Relaxed structures: TiMoGe2

Films of TiMoGe2 with (010) faces were cut to different thicknesses. Each has the bulk's composition, and bare surfaces. Indices refer to the conventional cell of the ordered crystal (Amm2). On the hexagonal axes of the simpler crystal in which Ti and Mo aren't told apart, (010) is of the type {11-20}. The in-plane lattice was held at the bulk's, and all atoms relaxed.

TiMoGe2 (P-6m2), relaxed in PBE (VASP):
{"group": "P-6m2", "cell": {"a": 3.043, "c": 8.049}, "sites": [["Ge", "2h", "1/3", "2/3", 0.2564], ["Mo", "1b", 0, 0, 0.5], ["Ti", "1a", 0, 0, 0]]}

The (010) surface of TiMoGe2 (P-6m2), 4.5 Å film, relaxed in PBE (VASP):
12
Lattice="8.0578 0 0 0 5.266 0 0 0 16.0283" pbc="T T F"
Ge 2.043 4.577 6.52
Ge 6.015 4.577 6.52
Ti 0 2.927 6.705
Mo 4.029 2.891 6.862
Ti 0 0.026 8.014
Mo 4.029 0.108 8.014
Ge 1.982 1.789 8.014
Ge 6.076 1.789 8.014
Mo 4.029 2.891 9.167
Ti 0 2.927 9.323
Ge 2.043 4.577 9.509
Ge 6.015 4.577 9.509

The (010) surface of TiMoGe2 (P-6m2), 6.1 Å film, relaxed in PBE (VASP):
16
Lattice="8.0578 0 0 0 5.266 0 0 0 17.5424" pbc="T T F"
Ti 0 2.998 6.507
Ge 2.033 4.585 6.572
Ge 6.025 4.585 6.572
Mo 4.029 2.979 6.945
Ge 1.959 1.76 7.71
Ge 6.099 1.76 7.71
Ti 0 0.041 8.047
Mo 4.029 0.22 8.126
Mo 4.029 2.853 9.417
Ti 0 2.674 9.496
Ge 1.959 4.393 9.833
Ge 6.099 4.393 9.833
Mo 4.029 0.346 10.597
Ti 0 0.365 11.036
Ge 2.033 1.952 10.97
Ge 6.025 1.952 10.97

The (010) surface of TiMoGe2 (P-6m2), 7.6 Å film, relaxed in PBE (VASP):
20
Lattice="8.0578 0 0 0 5.266 0 0 0 19.0566" pbc="T T F"
Ge 2.001 4.651 6.404
Ge 6.057 4.651 6.404
Ti 0 2.987 6.637
Mo 4.029 3.149 6.796
Ge 2.054 1.827 7.829
Ge 6.004 1.827 7.829
Mo 4.029 0.04 8.035
Ti 0 0.085 8.002
Ti 0 2.685 9.528
Mo 4.029 2.658 9.528
Ge 2.044 4.4 9.528
Ge 6.014 4.4 9.528
Mo 4.029 0.04 11.021
Ti 0 0.085 11.054
Ge 2.054 1.827 11.227
Ge 6.004 1.827 11.227
Mo 4.029 3.149 12.26
Ti 0 2.987 12.419
Ge 2.001 4.651 12.653
Ge 6.057 4.651 12.653

The (010) surface of TiMoGe2 (P-6m2), 9.1 Å film, relaxed in PBE (VASP):
24
Lattice="8.0578 0 0 0 5.266 0 0 0 20.5707" pbc="T T F"
Ge 1.995 4.687 6.405
Ge 6.062 4.687 6.405
Ti 0 3.005 6.634
Mo 4.029 3.201 6.782
Ge 2.053 1.838 7.794
Ge 6.005 1.838 7.794
Ti 0 0.085 8.03
Mo 4.029 0.063 8.057
Ti 0 2.715 9.473
Mo 4.029 2.667 9.493
Ge 2.06 4.434 9.589
Ge 5.998 4.434 9.589
Ge 2.06 1.801 10.982
Ge 5.998 1.801 10.982
Mo 4.029 0.034 11.077
Ti 0 0.082 11.098
Ti 0 2.718 12.541
Mo 4.029 2.696 12.514
Ge 2.053 4.471 12.776
Ge 6.005 4.471 12.776
Mo 4.029 0.568 13.788
Ti 0 0.373 13.937
Ge 1.995 2.054 14.166
Ge 6.062 2.054 14.166
